Relaxed structures: Sn3Se2Te

Biaxial strain was applied to Sn3Se2Te in the (100) plane. Positive strain is tensile. Indices refer to the conventional cell of the ordered crystal (I4/mmm). On the cubic axes of the simpler crystal in which Se and Te aren't told apart, (100) is of the type {110}. The atoms and the rest of the lattice relaxed, so that the only stress is the imposed one.

Sn3Se2Te (I4/mmm), -2% biaxial strain in the (100) plane, relaxed in PBEsol (VASP):
{"group": "Immm", "cell": {"a": 4.208, "b": 4.37, "c": 17.823}, "sites": [["Se", "4i", 0, 0, 0.1649], ["Sn", "2a", 0, 0, 0], ["Sn", "4i", 0, 0, 0.3275], ["Te", "2c", 0, 0, 0.5]]}

Sn3Se2Te (I4/mmm), -1% biaxial strain in the (100) plane, relaxed in PBEsol (VASP):
{"group": "Immm", "cell": {"a": 4.251, "b": 4.338, "c": 18.005}, "sites": [["Se", "4i", 0, 0, 0.1651], ["Sn", "2a", 0, 0, 0], ["Sn", "4i", 0, 0, 0.3275], ["Te", "2c", 0, 0, 0.5]]}

Sn3Se2Te (I4/mmm), +1% biaxial strain in the (100) plane, relaxed in PBEsol (VASP):
{"group": "Immm", "cell": {"a": 4.254, "b": 4.337, "c": 18.369}, "sites": [["Se", "4i", 0, 0, 0.1656], ["Sn", "2a", 0, 0, 0], ["Sn", "4i", 0, 0, 0.3274], ["Te", "2c", 0, 0, 0.5]]}

Sn3Se2Te (I4/mmm), +2% biaxial strain in the (100) plane, relaxed in PBEsol (VASP):
{"group": "Immm", "cell": {"a": 4.223, "b": 4.38, "c": 18.551}, "sites": [["Se", "4i", 0, 0, 0.166], ["Sn", "2a", 0, 0, 0], ["Sn", "4i", 0, 0, 0.3273], ["Te", "2c", 0, 0, 0.5]]}

Sn3Se2Te (I4/mmm), +2% biaxial strain in the (100) plane, other dimensions held, relaxed in PBEsol (VASP):
{"group": "Immm", "cell": {"a": 4.294, "b": 4.38, "c": 18.551}, "sites": [["Se", "4i", 0, 0, 0.1661], ["Sn", "2a", 0, 0, 0], ["Sn", "4i", 0, 0, 0.3272], ["Te", "2c", 0, 0, 0.5]]}
